Relaxed structures: Cu2NiZnTe4

In Cu2NiZnTe4, one Te atom in 16 was replaced by P, Se or Bi. All runs used one cell of 32 atoms, in which the atoms and the lattice relaxed.

Cu2NiZnTe4 (I-42m), relaxed in HSE06 (doubtful: it relaxed to a cell whose proportions differ from the given one's by over 8%):
{"group": "I-42m", "cell": {"a": 5.698, "c": 12.523}, "sites": [["Cu", "4d", 0, 0.5, 0.25], ["Ni", "2b", 0, 0, 0.5], ["Te", "8i", 0.2316, 0.2316, 0.6262], ["Zn", "2a", 0, 0, 0]]}

P substituting for Te in Cu2NiZnTe4 (I-42m), 1 in 16, relaxed in r2SCAN:
32
Lattice="5.8483 5.8483 0 -5.8562 5.8562 -0.0526 5.9051 -0.0568 11.5559" pbc="T T T"
Ni 2.924 2.924 0.053
Zn -0.04 5.889 0.052
Te 1.557 1.492 1.495
Te -1.614 4.321 1.49
Te 4.356 4.291 1.495
Te 1.527 7.462 1.49
Cu -0.016 2.922 2.861
Cu 2.927 5.864 2.861
Cu -3.108 5.727 3.049
Cu 0.121 8.956 3.049
Te -1.354 7.202 4.237
Te 1.407 4.441 4.304
Te 4.481 7.216 4.322
P 1.399 10.297 4.304
Ni 6.005 5.691 5.562
Zn 2.801 8.896 5.565
Ni 0.011 5.837 5.742
Zn 2.964 2.884 5.754
Te 4.578 4.423 7.143
Te 7.274 7.119 7.143
Te 1.449 7.227 7.144
Te 4.47 10.248 7.144
Cu 3.001 5.816 8.569
Cu 5.881 8.696 8.569
Cu 5.911 2.892 8.663
Cu 8.804 5.786 8.663
Te 1.604 4.244 9.994
Te 4.373 1.475 10.093
Te 4.349 7.347 10.074
Te 7.429 4.268 10.161
Ni 2.966 2.882 11.517
Zn 0.07 5.779 11.488

P substituting for Te in Cu2NiZnTe4 (I-42m), 1 in 16, relaxed in PBEsol:
32
Lattice="5.8044 5.8044 0 -5.805 5.805 -0.0542 5.8592 -0.0548 11.4362" pbc="T T T"
Ni 2.904 2.901 0.055
Zn -0.038 5.843 0.054
Te 1.551 1.481 1.485
Te -1.604 4.285 1.478
Te 4.324 4.254 1.485
Te 1.519 7.408 1.478
Cu -0.016 2.898 2.829
Cu 2.906 5.82 2.829
Cu -3.072 5.687 3.016
Cu 0.117 8.876 3.016
Te -1.331 7.136 4.184
P 1.393 10.216 4.242
Te 1.398 4.407 4.253
Te 4.453 7.156 4.278
Ni 5.959 5.65 5.506
Zn 2.783 8.826 5.5
Zn 2.943 2.862 5.695
Ni 0.017 5.788 5.686
Te 4.549 4.391 7.072
Te 7.218 7.06 7.072
Te 1.444 7.169 7.07
Te 4.439 10.165 7.07
Cu 2.982 5.768 8.476
Cu 5.84 8.627 8.476
Cu 5.866 2.873 8.578
Cu 8.736 5.742 8.578
Te 1.599 4.206 9.88
Te 4.339 1.466 9.985
Te 4.319 7.29 9.961
Te 7.375 4.234 10.056
Ni 2.944 2.86 11.397
Zn 0.077 5.727 11.367

Se substituting for Te in Cu2NiZnTe4 (I-42m), 1 in 16, relaxed in r2SCAN:
32
Lattice="5.8484 5.8484 0 -5.8391 5.8391 0.0122 5.8316 0.0168 11.6747" pbc="T T T"
Ni -2.931 2.931 0.006
Ni 2.926 2.923 0.031
Zn -0.007 5.856 0.045
Te 1.559 1.508 1.495
Te -1.561 4.3 1.507
Te 4.341 4.289 1.495
Te 1.548 7.409 1.507
Cu 0.004 2.902 2.927
Cu 2.947 5.845 2.927
Cu -2.99 5.76 3.039
Cu 0.088 8.838 3.039
Te 1.38 4.468 4.366
Te -1.38 7.228 4.362
Te 4.476 7.221 4.402
Se 1.42 10.277 4.382
Ni 5.942 5.755 5.734
Zn 2.922 2.927 5.839
Ni -0.002 5.851 5.842
Zn 2.855 8.842 5.751
Te 4.475 4.504 7.273
Te 7.193 7.222 7.273
Te 1.371 7.274 7.286
Te 4.423 10.326 7.286
Cu 2.918 5.876 8.731
Cu 5.821 8.779 8.731
Cu 5.831 2.96 8.759
Cu 8.737 5.866 8.759
Te 4.285 1.564 10.205
Te 1.529 4.32 10.179
Te 7.366 4.331 10.239
Te 4.289 7.408 10.217
Zn 0.002 5.847 11.681

Se substituting for Te in Cu2NiZnTe4 (I-42m), 1 in 16, relaxed in PBEsol:
32
Lattice="5.7965 5.7965 0 -5.785 5.785 0.0074 5.7834 0.0131 11.576" pbc="T T T"
Ni -2.905 2.905 0.004
Ni 2.899 2.897 0.031
Zn -0.008 5.804 0.044
Te 1.55 1.496 1.486
Te 4.3 4.246 1.486
Te -1.549 4.26 1.496
Te 1.536 7.346 1.496
Cu 0.005 2.877 2.9
Cu 2.92 5.792 2.9
Cu -2.966 5.706 3.01
Cu 0.091 8.762 3.01
Te 1.367 4.429 4.327
Te -1.363 7.159 4.308
Se 1.406 10.187 4.338
Te 4.441 7.152 4.36
Ni 5.892 5.701 5.684
Zn 2.833 8.76 5.699
Zn 2.9 2.897 5.79
Ni -0.004 5.8 5.789
Te 4.445 4.462 7.212
Te 7.131 7.148 7.212
Te 1.364 7.2 7.224
Te 4.393 10.229 7.224
Cu 5.784 2.929 8.686
Cu 2.898 5.818 8.653
Cu 8.664 5.809 8.686
Cu 5.775 8.695 8.653
Te 4.248 1.548 10.115
Te 1.523 4.273 10.084
Te 7.306 4.287 10.149
Te 4.254 7.339 10.122
Zn 0.007 5.789 11.578

Se substituting for Te in Cu2NiZnTe4 (I-42m), 1 in 16, relaxed in HSE06:
32
Lattice="5.675 5.675 0 -5.788 5.788 0.0305 5.7017 -0.0267 12.2146" pbc="T T T"
Ni 2.778 2.897 0.034
Zn -0.071 5.746 0.041
Te 1.599 1.424 1.584
Te -1.549 4.139 1.608
Te 4.251 4.076 1.584
Te 1.536 7.224 1.608
Cu 0.004 2.754 3.056
Cu 2.921 5.671 3.056
Cu -2.933 5.636 3.177
Cu 0.039 8.608 3.177
Te 1.316 4.359 4.529
Te -1.359 7.034 4.623
Se 1.304 10.046 4.591
Te 4.357 6.993 4.69
Ni 5.831 5.519 6.022
Zn 2.703 8.647 6.037
Zn 2.845 2.83 6.069
Ni 0.008 5.667 6.125
Te 4.29 4.48 7.616
Te 6.87 7.06 7.616
Te 1.154 7.174 7.659
Te 4.176 10.196 7.659
Cu 5.595 2.905 9.146
Cu 2.753 5.827 9.119
Cu 8.445 5.755 9.146
Cu 5.523 8.597 9.119
Te 1.416 4.259 10.626
Te 4.103 1.572 10.723
Te 7.149 4.201 10.685
Te 4.05 7.3 10.753
Ni 2.728 2.947 12.223
Zn -0.085 5.76 12.221

Bi substituting for Te in Cu2NiZnTe4 (I-42m), 1 in 16, relaxed in r2SCAN:
32
Lattice="5.8801 5.8801 0 -5.9115 5.9115 -0.0264 5.9224 -0.0423 11.6984" pbc="T T T"
Ni -2.954 8.834 0.013
Te -1.569 4.339 1.447
Te 1.541 7.449 1.447
Te 1.514 1.539 1.473
Te 4.341 4.367 1.473
Cu -2.871 6.006 2.821
Cu -0.126 8.751 2.821
Cu -0.007 2.978 2.901
Cu 2.902 5.887 2.901
Te 4.477 7.283 4.315
Bi 1.276 10.484 4.331
Te 1.405 4.475 4.374
Te -1.382 7.262 4.428
Zn 2.95 2.93 5.856
Ni 0.03 5.85 5.857
Ni 5.783 5.977 5.909
Zn 2.959 8.801 5.853
Te 4.541 4.417 7.324
Te 7.344 7.219 7.324
Te 1.404 7.26 7.316
Te 4.5 10.356 7.316
Cu 2.989 5.858 8.734
Cu 5.902 8.771 8.734
Cu 5.936 2.893 8.799
Cu 8.867 5.825 8.799
Te 4.369 1.512 10.236
Te 1.563 4.318 10.18
Te 4.347 7.413 10.214
Te 7.493 4.267 10.258
Zn 0.012 5.868 11.643
Ni 2.949 2.931 11.657
Zn 5.902 5.858 11.671

Bi substituting for Te in Cu2NiZnTe4 (I-42m), 1 in 16, relaxed in PBEsol:
32
Lattice="5.8329 5.8329 0 -5.8632 5.8632 -0.019 5.8674 -0.0345 11.5719" pbc="T T T"
Ni -2.92 8.753 0.028
Te -1.562 4.301 1.435
Te 1.532 7.395 1.435
Te 1.498 1.528 1.462
Te 4.305 4.334 1.462
Cu -2.837 5.964 2.797
Cu -0.131 8.67 2.797
Cu -0.008 2.956 2.87
Cu 2.876 5.841 2.87
Te 1.39 4.443 4.323
Te 4.435 7.231 4.262
Bi 1.25 10.416 4.267
Te -1.367 7.199 4.4
Zn 2.921 2.912 5.796
Ni 0.035 5.798 5.808
Zn 2.922 8.743 5.784
Ni 5.725 5.941 5.851
Te 1.385 7.21 7.249
Te 4.456 10.28 7.249
Te 4.505 4.386 7.254
Te 7.28 7.161 7.254
Cu 2.962 5.818 8.637
Cu 5.848 8.703 8.637
Cu 5.886 2.878 8.713
Cu 8.788 5.78 8.713
Te 4.324 1.509 10.124
Te 1.548 4.285 10.062
Te 4.305 7.36 10.102
Te 7.434 4.232 10.157
Ni 2.918 2.915 11.531
Zn 0.011 5.822 11.518
Zn 5.849 5.817 11.55
